Relaxed structures: Pt5SnP

In Pt5SnP, one Pt atom in 20 (11-fold site) was replaced by Ni, Pd or Ir. All runs used one cell of 28 atoms, in which the atoms and the lattice relaxed.

Pt5SnP (P4/mmm), relaxed in HSE06:
{"group": "P4/mmm", "cell": {"a": 3.944, "c": 7.086}, "sites": [["P", "1b", 0, 0, 0.5], ["Pt", "1a", 0, 0, 0], ["Pt", "4i", 0, 0.5, 0.3003], ["Sn", "1c", 0.5, 0.5, 0]]}

Pt5SnP (P4/mmm), relaxed in HSE12:
{"group": "P4/mmm", "cell": {"a": 3.938, "c": 7.074}, "sites": [["P", "1b", 0, 0, 0.5], ["Pt", "1a", 0, 0, 0], ["Pt", "4i", 0, 0.5, 0.3003], ["Sn", "1c", 0.5, 0.5, 0]]}

Ni substituting for Pt (11-fold site) in Pt5SnP (P4/mmm), 1 in 20, relaxed in r2SCAN:
28
Lattice="0 7.8312 0 -7.945 0 0 3.9725 3.9156 7.0796" pbc="T T T"
Pt 0 0.093 0.023
Sn -5.934 1.958 0.012
Sn -2.011 1.958 0.012
Pt 0 3.822 0.023
Pt -3.972 3.955 0.004
Sn -5.989 5.873 0.005
Sn -1.956 5.873 0.005
Pt -3.972 7.792 0.004
Pt -3.972 1.958 2.133
Pt -6.007 3.86 2.121
Pt -1.938 3.86 2.121
Pt -3.972 5.873 2.119
Pt 0 5.873 2.079
Pt -6.007 7.887 2.121
Pt -1.938 7.887 2.121
Ni 0 1.958 2.187
P -3.972 3.914 3.535
P 0 3.874 3.507
P -3.972 7.833 3.535
P 0 7.873 3.507
Pt -3.972 5.873 4.928
Pt 0 5.873 4.935
Pt 0 9.789 4.908
Pt -1.993 3.915 4.963
Pt 1.993 3.915 4.963
Pt -1.993 7.831 4.963
Pt 1.993 7.831 4.963
Pt -3.972 9.789 4.993

Ni substituting for Pt (11-fold site) in Pt5SnP (P4/mmm), 1 in 20, relaxed in PBEsol:
28
Lattice="0 7.8046 0 -7.9124 0 0 3.9562 3.9023 7.034" pbc="T T T"
Pt 0 0.071 0.021
Sn -5.925 1.951 0.017
Sn -1.987 1.951 0.017
Pt 0 3.832 0.021
Pt -3.956 3.926 0.002
Sn -5.955 5.853 0.005
Sn -1.958 5.853 0.005
Pt -3.956 7.781 0.002
Pt -3.956 1.951 2.118
Pt -5.976 3.852 2.106
Pt -1.936 3.852 2.106
Pt -3.956 5.853 2.101
Pt 0 5.853 2.074
Pt -5.976 7.855 2.106
Pt -1.936 7.855 2.106
Ni 0 1.951 2.167
P -3.956 3.901 3.512
P 0 3.859 3.483
P -3.956 7.806 3.512
P 0 7.848 3.483
Pt -1.983 3.903 4.931
Pt 1.983 3.903 4.931
Pt -3.956 5.853 4.905
Pt 0 5.853 4.905
Pt -1.983 7.804 4.931
Pt 1.983 7.804 4.931
Pt 0 9.756 4.887
Pt -3.956 9.756 4.955

Ni substituting for Pt (11-fold site) in Pt5SnP (P4/mmm), 1 in 20, relaxed in r2SCAN+rVV10:
28
Lattice="0 7.8077 0 -7.9218 0 0 3.9609 3.9038 7.0473" pbc="T T T"
Pt 0 0.088 0.023
Sn -5.921 1.952 0.013
Sn -2.001 1.952 0.013
Pt 0 3.816 0.023
Pt -3.961 3.939 0.003
Sn -5.969 5.856 0.007
Sn -1.953 5.856 0.007
Pt -3.961 7.773 0.003
Pt -3.961 1.952 2.12
Pt -5.988 3.849 2.109
Pt -1.934 3.849 2.109
Pt -3.961 5.856 2.106
Pt 0 5.856 2.071
Pt -5.988 7.863 2.109
Pt -1.934 7.863 2.109
Ni 0 1.952 2.172
P -3.961 3.902 3.518
P 0 3.861 3.49
P -3.961 7.809 3.518
P 0 7.851 3.49
Pt -1.987 3.904 4.943
Pt 1.987 3.904 4.943
Pt -3.961 5.856 4.91
Pt 0 5.856 4.916
Pt -1.987 7.808 4.943
Pt 1.987 7.808 4.943
Pt 0 9.76 4.893
Pt -3.961 9.76 4.972

Ni substituting for Pt (11-fold site) in Pt5SnP (P4/mmm), 1 in 20, relaxed in HSE06:
28
Lattice="0 7.8092 0 -7.9168 0 0 3.9584 3.9046 7.0587" pbc="T T T"
Pt 0 0.073 0.017
Sn -5.922 1.952 0.013
Sn -1.994 1.952 0.013
Pt 0 3.832 0.017
Pt -3.958 3.937 0.008
Sn -5.964 5.857 0.004
Sn -1.953 5.857 0.004
Pt -3.958 7.777 0.008
Pt -3.958 1.952 2.129
Pt -5.987 3.853 2.118
Pt -1.93 3.853 2.118
Pt -3.958 5.857 2.116
Pt 0 5.857 2.088
Pt -5.987 7.861 2.118
Pt -1.93 7.861 2.118
Ni 0 1.952 2.183
P -3.958 3.905 3.524
P 0 3.865 3.498
P -3.958 7.808 3.524
P 0 7.849 3.498
Pt -1.985 3.903 4.942
Pt 1.985 3.903 4.942
Pt -3.958 5.857 4.918
Pt 0 5.857 4.924
Pt -1.985 7.811 4.942
Pt 1.985 7.811 4.942
Pt 0 9.762 4.897
Pt -3.958 9.762 4.962

Pd substituting for Pt (11-fold site) in Pt5SnP (P4/mmm), 1 in 20, relaxed in r2SCAN:
28
Lattice="0 7.942 0 -7.8839 0 0 3.942 3.971 7.0996" pbc="T T T"
Sn -5.918 1.985 0.015
Sn -1.966 1.985 0.015
Pt -3.942 3.983 0.006
Pt -3.942 7.93 0.006
Pt -3.942 1.985 2.122
Pd 0 1.985 2.121
Pt -5.927 3.973 2.129
Pt -1.957 3.973 2.129
Pt -3.942 5.956 2.127
Pt 0 5.956 2.123
Pt -5.927 7.94 2.129
Pt -1.957 7.94 2.129
P -3.942 3.972 3.542
P -3.942 7.941 3.542
P 0 3.989 3.559
P 0 7.924 3.559
Pt 0 9.927 4.948
Pt -1.974 3.969 4.973
Pt 1.974 3.969 4.973
Pt -3.942 5.956 4.969
Pt 0 5.956 4.996
Pt -1.974 7.943 4.973
Pt 1.974 7.943 4.973
Pt -3.942 9.927 4.958
Pt -3.942 3.969 7.092
Pt -3.942 7.944 7.092
Sn -1.972 9.927 7.095
Sn 1.972 9.927 7.095

Pd substituting for Pt (11-fold site) in Pt5SnP (P4/mmm), 1 in 20, relaxed in PBEsol:
28
Lattice="0 7.9057 0 -7.8586 0 0 3.9293 3.9529 7.0542" pbc="T T T"
Sn -5.902 1.976 0.016
Sn -1.956 1.976 0.016
Pt -3.929 3.959 0.005
Pt -3.929 7.9 0.005
Pt -3.929 1.976 2.109
Pd 0 1.976 2.109
Pt -5.906 3.955 2.114
Pt -1.953 3.955 2.114
Pt -3.929 5.929 2.111
Pt 0 5.929 2.11
Pt -5.906 7.904 2.114
Pt -1.953 7.904 2.114
P -3.929 3.954 3.521
P 0 3.964 3.532
P -3.929 7.905 3.521
P 0 7.894 3.532
Pt -1.967 3.952 4.943
Pt 1.967 3.952 4.943
Pt -3.929 5.929 4.939
Pt -1.967 7.906 4.943
Pt 1.967 7.906 4.943
Pt -3.929 9.882 4.929
Pt 0 9.882 4.922
Pt 0 5.929 4.96
Pt -3.929 7.91 7.048
Pt -3.929 11.854 7.048
Sn -1.964 9.882 7.05
Sn 1.964 9.882 7.05

Pd substituting for Pt (11-fold site) in Pt5SnP (P4/mmm), 1 in 20, relaxed in r2SCAN+rVV10:
28
Lattice="0 7.9175 0 -7.8615 0 0 3.9307 3.9588 7.067" pbc="T T T"
Sn -5.901 1.979 0.015
Sn -1.96 1.979 0.015
Pt -3.931 3.97 0.005
Pt -3.931 7.906 0.005
Pt -3.931 1.979 2.11
Pd 0 1.979 2.11
Pt -5.909 3.96 2.116
Pt -1.952 3.96 2.116
Pt -3.931 5.938 2.114
Pt 0 5.938 2.111
Pt -5.909 7.916 2.116
Pt -1.952 7.916 2.116
P -3.931 3.96 3.526
P 0 3.975 3.541
P -3.931 7.916 3.526
P 0 7.901 3.541
Pt -3.931 5.938 4.949
Pt -3.931 9.897 4.939
Pt 0 9.897 4.93
Pt -1.969 3.958 4.954
Pt 1.969 3.958 4.954
Pt 0 5.938 4.975
Pt -1.969 7.919 4.954
Pt 1.969 7.919 4.954
Pt -3.931 3.958 7.061
Pt -3.931 7.918 7.061
Sn -1.967 9.897 7.063
Sn 1.967 9.897 7.063

Pd substituting for Pt (11-fold site) in Pt5SnP (P4/mmm), 1 in 20, relaxed in HSE06:
28
Lattice="0 7.9295 0 -7.8486 0 0 3.9243 3.9648 7.0771" pbc="T T T"
Sn -5.893 1.982 0.015
Sn -1.956 1.982 0.015
Pt -3.924 3.975 0.007
Pt -3.924 7.92 0.007
Pt -3.924 1.982 2.119
Pd 0 1.982 2.121
Pt -5.9 3.967 2.126
Pt -1.949 3.967 2.126
Pt -3.924 5.947 2.122
Pt 0 5.947 2.122
Pt -5.9 7.927 2.126
Pt -1.949 7.927 2.126
P -3.924 3.967 3.531
P 0 3.984 3.548
P -3.924 7.927 3.531
P 0 7.91 3.548
Pt -3.924 9.912 4.936
Pt 0 9.912 4.933
Pt -1.965 3.963 4.953
Pt 1.965 3.963 4.953
Pt -3.924 5.947 4.951
Pt 0 5.947 4.976
Pt -1.965 7.931 4.953
Pt 1.965 7.931 4.953
Pt -3.924 3.96 7.068
Pt -3.924 7.934 7.068
Sn -1.964 9.912 7.073
Sn 1.964 9.912 7.073

Ir substituting for Pt (11-fold site) in Pt5SnP (P4/mmm), 1 in 20, relaxed in r2SCAN:
28
Lattice="0 7.8492 0 -7.9785 0 0 3.9893 3.9246 7.0766" pbc="T T T"
Sn -6.033 1.962 0.042
Sn -1.946 1.962 0.042
Pt 0 3.954 0.003
Pt 0 7.819 0.003
Pt -3.989 1.962 2.141
Ir 0 1.962 2.135
Pt -5.968 3.928 2.115
Pt -2.01 3.928 2.115
Pt -3.989 5.887 2.098
Pt 0 5.887 2.119
Pt -5.968 7.845 2.115
Pt -2.01 7.845 2.115
P -3.989 3.932 3.546
P 0 3.878 3.502
P -3.989 7.842 3.546
P 0 7.896 3.502
Pt 0 5.887 4.911
Pt -1.99 3.934 4.958
Pt 1.99 3.934 4.958
Pt -3.989 5.887 4.974
Pt -1.99 7.839 4.958
Pt 1.99 7.839 4.958
Pt -3.989 9.811 4.965
Pt 0 9.811 4.986
Pt 0 3.99 7.063
Pt 0 7.784 7.063
Sn -1.965 9.811 7.072
Sn 1.965 9.811 7.072

Ir substituting for Pt (11-fold site) in Pt5SnP (P4/mmm), 1 in 20, relaxed in PBEsol:
28
Lattice="0 7.8275 0 -7.9403 0 0 3.9702 3.9137 7.0337" pbc="T T T"
Sn -6 1.957 0.037
Sn -1.94 1.957 0.037
Pt 0 3.944 0.004
Pt 0 7.798 0.004
Pt -3.97 1.957 2.124
Ir 0 1.957 2.117
Pt -5.94 3.918 2.102
Pt -2 3.918 2.102
Pt -3.97 5.871 2.086
Pt 0 5.871 2.106
Pt -5.94 7.823 2.102
Pt -2 7.823 2.102
P -3.97 3.921 3.525
P 0 3.87 3.483
P -3.97 7.82 3.525
P 0 7.871 3.483
Pt -1.981 3.923 4.929
Pt 1.981 3.923 4.929
Pt -3.97 5.871 4.944
Pt 0 5.871 4.886
Pt -1.981 7.819 4.929
Pt 1.981 7.819 4.929
Pt -3.97 9.784 4.936
Pt 0 9.784 4.954
Pt 0 3.974 7.021
Pt 0 7.767 7.021
Sn -1.957 9.784 7.03
Sn 1.957 9.784 7.03

Ir substituting for Pt (11-fold site) in Pt5SnP (P4/mmm), 1 in 20, relaxed in r2SCAN+rVV10:
28
Lattice="0 7.8296 0 -7.9511 0 0 3.9756 3.9148 7.0455" pbc="T T T"
Sn -6.008 1.957 0.039
Sn -1.943 1.957 0.039
Pt 0 3.942 0.003
Pt 0 7.802 0.003
Pt -3.976 1.957 2.128
Ir 0 1.957 2.122
Pt -5.948 3.919 2.103
Pt -2.003 3.919 2.103
Pt -3.976 5.872 2.086
Pt 0 5.872 2.107
Pt -5.948 7.825 2.103
Pt -2.003 7.825 2.103
P -3.976 3.922 3.53
P 0 3.869 3.488
P -3.976 7.822 3.53
P 0 7.875 3.488
Pt -1.984 3.924 4.939
Pt 1.984 3.924 4.939
Pt 0 5.872 4.894
Pt -1.984 7.82 4.939
Pt 1.984 7.82 4.939
Pt -3.976 9.787 4.946
Pt -3.976 5.872 4.954
Pt 0 9.787 4.966
Pt 0 3.976 7.033
Pt 0 7.768 7.033
Sn -1.961 9.787 7.041
Sn 1.961 9.787 7.041

Ir substituting for Pt (11-fold site) in Pt5SnP (P4/mmm), 1 in 20, relaxed in HSE06:
28
Lattice="0 7.8066 0 -7.9739 0 0 3.987 3.9033 7.0512" pbc="T T T"
Sn -6.024 1.952 0.042
Sn -1.95 1.952 0.042
Pt 0 3.919 0.004
Pt 0 7.791 0.004
Pt -3.987 1.952 2.133
Ir 0 1.952 2.136
Pt -5.965 3.906 2.111
Pt -2.009 3.906 2.111
Pt -3.987 5.855 2.095
Pt 0 5.855 2.107
Pt -5.965 7.803 2.111
Pt -2.009 7.803 2.111
P -3.987 3.909 3.533
P 0 3.857 3.489
P -3.987 7.801 3.533
P 0 7.853 3.489
Pt -1.99 3.912 4.936
Pt 1.99 3.912 4.936
Pt -3.987 5.855 4.949
Pt 0 5.855 4.894
Pt -1.99 7.798 4.936
Pt 1.99 7.798 4.936
Pt -3.987 9.758 4.95
Pt 0 9.758 4.966
Pt 0 3.96 7.038
Pt 0 7.75 7.038
Sn -1.969 9.758 7.047
Sn 1.969 9.758 7.047

Ir substituting for Pt (11-fold site) in Pt5SnP (P4/mmm), 1 in 20, relaxed in HSE12:
28
Lattice="0 7.7877 0 -7.969 0 0 3.9845 3.8938 7.0394" pbc="T T T"
Sn -6.019 1.947 0.042
Sn -1.95 1.947 0.042
Pt 0 3.906 0.004
Pt 0 7.775 0.004
Pt -3.984 1.947 2.129
Ir 0 1.947 2.133
Pt -5.962 3.897 2.107
Pt -2.007 3.897 2.107
Pt -3.985 5.841 2.091
Pt 0 5.841 2.102
Pt -5.962 7.784 2.107
Pt -2.007 7.784 2.107
P 0 3.847 3.483
P -3.985 3.9 3.526
P -3.985 7.782 3.526
P 0 7.834 3.483
Pt -1.989 3.902 4.927
Pt 1.989 3.902 4.927
Pt -3.985 5.841 4.939
Pt 0 5.841 4.886
Pt -1.989 7.78 4.927
Pt 1.989 7.78 4.927
Pt -3.985 9.735 4.941
Pt 0 9.735 4.958
Pt 0 3.949 7.027
Pt 0 7.732 7.027
Sn -1.969 9.735 7.034
Sn 1.969 9.735 7.034
